Relaxed structures: MnWSb2

Hydrostatic pressure was applied to MnWSb2. The atoms and the lattice relaxed at each pressure.

MnWSb2 (P-3m1), spin-polarized, unstable to distortion according to a learned potential, relaxed in PBE (GPAW):
{"group": "P-3m1", "cell": {"a": 4.2, "c": 5.485}, "sites": [["Mn", "1a", 0, 0, 0], ["Sb", "2d", "1/3", "2/3", 0.7506], ["W", "1b", 0, 0, 0.5]]}

MnWSb2 (P-3m1), at 1.5 GPa, spin-polarized, relaxed in PBE (GPAW):
{"group": "P-3m1", "cell": {"a": 4.173, "c": 5.458}, "sites": [["Mn", "1a", 0, 0, 0], ["Sb", "2d", "1/3", "2/3", 0.7531], ["W", "1b", 0, 0, 0.5]]}

MnWSb2 (P-3m1), at 3 GPa, spin-polarized, relaxed in PBE (GPAW):
{"group": "P-3m1", "cell": {"a": 3.92, "c": 5.951}, "sites": [["Mn", "1a", 0, 0, 0], ["Sb", "2d", "1/3", "2/3", 0.7639], ["W", "1b", 0, 0, 0.5]]}

MnWSb2 (P-3m1), at 4.5 GPa, spin-polarized, relaxed in PBE (GPAW):
{"group": "P-3m1", "cell": {"a": 3.887, "c": 5.964}, "sites": [["Mn", "1a", 0, 0, 0], ["Sb", "2d", "1/3", "2/3", 0.7652], ["W", "1b", 0, 0, 0.5]]}

MnWSb2 (P-3m1), at 6 GPa, spin-polarized, relaxed in PBE (GPAW):
{"group": "P-3m1", "cell": {"a": 3.446, "c": 7.12}, "sites": [["Mn", "1a", 0, 0, 0], ["Sb", "2d", "1/3", "2/3", 0.7636], ["W", "1b", 0, 0, 0.5]]}
